Crystal record: Mo12IrRh3 (Fm-3)

This crystal was derived from Mo3Ir (Pm-3n) by replacing 75% of the Ir by Co in an ordered pattern, then replacing Co by Rh.

How was it computed?
Structure relaxed by r2SCAN in the program VASP. Relaxed separately: the machine-learned potential SevenNet-0.

Computing times, on virtual CPUs of a shared AMD EPYC server
Method | k-points | One run
r2SCAN (VASP) | 6×6×6 | 3.3 min on 16 CPUs
rMS-RPBEl (VASP) | 6×6×6 | 3 min on 12 CPUs
SevenNet-0 | n/a | under 1 s on 1 CPU
One run is the wall time to compute the 16-atom cell from scratch, at fixed geometry with those k-points, plus any analysis of its bands, orbitals and charges, which differs between methods.

The density of states is a broadened average over interpolated bands, and can be 20% or more from the value at the Fermi level itself.

Where are the atoms?
The crystal is cubic (Fm-3). Its primitive cell in POSCAR format:
Mo12IrRh3
1.0
4.9638 0 4.9638
0 4.9638 4.9638
0 -4.9638 4.9638
Mo Rh Ir
12 3 1
Direct
0.2501 0.1252 0.1247
0.2501 0.6247 0.6252
0.7499 0.8753 0.8748
0.7499 0.3748 0.3753
0.5 0.1252 0.3753
0.5 0.6247 0.8748
0.5 0.8753 0.6252
0.5 0.3748 0.1247
0.0006 0.6247 0.1247
0.9994 0.1252 0.6252
0.0006 0.3748 0.8748
0.9994 0.8753 0.3753
0 0 0
0 0.5 0.5
0.5 0.25 0.75
0.5 0.75 0.25

What is known of its stability?
At 0 K, SevenNet-0 finds no imaginary vibration at the zone centre.

What does the calculation predict?
Property | Method and value
Formation energy (eV/atom) | r2SCAN gives −0.017, SevenNet-0 gives −0.175
Volume per atom (Å³) | r2SCAN gives 15.29, SevenNet-0 gives 15.53
Bulk modulus (GPa) | SevenNet-0 gives 275
Density of states within 0.4 eV of E_F (states/eV per atom) | r2SCAN gives 1.11

It has no band gap in r2SCAN, and the states at the Fermi level are mainly Mo d and Rh d.